FePd3Ni3Al (P-4m2)

The starting structure is that of Ni3Fe (Pm-3m), with half of the Fe replaced by Al and half of the Ni replaced by Pd in one ordered arrangement.

How was it computed?
Structure relaxed by PBEsol in the program GPAW. Also run on that structure: SCAN (VASP). Relaxed separately: the machine-learned potential PET-OMat-S.

Computing times, on virtual CPUs of a shared server
Method | k-points | One run
PBEsol (GPAW) | 10×10×5 | 11 min on 8 CPUs
SCAN (VASP) | 10×10×5 | not given
PET-OMat-S | n/a | under 1 s on 1 CPU
One run is the wall time to compute the 8-atom cell from scratch, at fixed geometry with those k-points, plus any analysis of its bands, orbitals and charges, which differs between methods.

The density of states is a broadened average over interpolated bands, and can be 20% or more from the value at the Fermi level itself. The spins were started parallel, and another order may lie lower.

Where are the atoms?
The crystal is tetragonal (P-4m2). Its primitive cell in extended XYZ format, in Å:
8
Lattice="3.686 0 0 0 3.686 0 0 0 7.3883" pbc="T T T"
Al 0 0 3.694
Fe 0 0 0
Ni 0 1.843 1.881
Ni 1.843 1.843 3.694
Ni 1.843 0 5.507
Pd 1.843 1.843 0
Pd 1.843 0 1.924
Pd 0 1.843 5.464

What does the calculation predict?
Property | Method and value
Formation energy (eV/atom) | PBEsol gives −0.269, PET-OMat-S gives −0.267
Spin moment per atom (μB) | PBEsol gives 0.64, SCAN gives 0.74
Volume per atom (Å³) | PBEsol gives 12.55, PET-OMat-S gives 12.99
Bulk modulus (GPa) | PET-OMat-S gives 153
Density of states at E_F (states/eV per atom) | PBEsol gives 0.75, SCAN gives 0.52

It has no band gap in PBEsol, and the states at the Fermi level are mainly Ni d and Pd d.

What is known of its stability?
At 0 K, PET-OMat-S finds no imaginary vibration in a supercell of 32 atoms.